Monoclinic HfPt2S6 from first principles

HfPt2S6 was derived from HfPt2Se6 (C2/m; itself made from PtSe2 by substitution) by replacing Se by S.

We optimised the atoms and lattice with plane-wave PBE+D3(BJ) in our DFT code, keeping the symmetry. We then ran the hybrid HSE06@PBE (GPAW) and r2SCAN+D3(BJ)-ATM (our DFT code) on the result.

Computing times, on virtual CPUs of a shared Intel Xeon (Granite Rapids) server
Method | k-points | One run
PBE+D3(BJ) (our DFT code) | 7×5×7 | 2.8 min on 1 CPU
r2SCAN+D3(BJ)-ATM (our DFT code) | 7×5×7 | 3.4 min on 2 CPUs
HSE06@PBE (GPAW) | 4×3×4 | not given
One run is the wall time to compute the 9-atom cell from scratch, at fixed geometry with those k-points, plus any analysis of its bands, orbitals and charges, which differs between methods.

Spin-orbit coupling is left out of the properties listed below, though the crystal holds Pt. The formation energy's elemental references include the S8 molecule.

data_HfPt2S6
_symmetry_space_group_name_H-M 'C2/m'
_symmetry_Int_Tables_number 12
_cell_length_a 17.828
_cell_length_b 3.577
_cell_length_c 5.459
_cell_angle_alpha 90
_cell_angle_beta 91.58
_cell_angle_gamma 90
loop_
_atom_site_label
_atom_site_fract_x
_atom_site_fract_y
_atom_site_fract_z
S1 0.7242 0 0.2285
S2 0.3823 0 0.2529
S3 0.0577 0 0.2744
Hf1 0 0.5 0
Pt1 0.1654 0 0.004

Hf has 6 S at 2.53 to 2.54 Å; Pt has 6 S at 2.37 to 2.45 Å.

Property | Method and value
Band gap (eV) | PBE+D3(BJ) gives 0.77, HSE06@PBE gives 1.50, r2SCAN+D3(BJ)-ATM gives 0.99
Formation energy (eV/atom) | PBE+D3(BJ) gives −0.826
Volume per atom (Å³) | PBE+D3(BJ) gives 19.33
Harmonic-mean hole mass (m_e) | r2SCAN+D3(BJ)-ATM gives 1.13
Highest TO phonon at Γ (cm⁻¹) | PBE+D3(BJ) gives 343

In PBE+D3(BJ) the gap is indirect; the valence edge is mainly S p and Pt d; the conduction edge is mainly S p and Pt d.

At 0 K, PBE+D3(BJ) finds it unstable, with imaginary vibration at the zone centre (down to 31i cm⁻¹).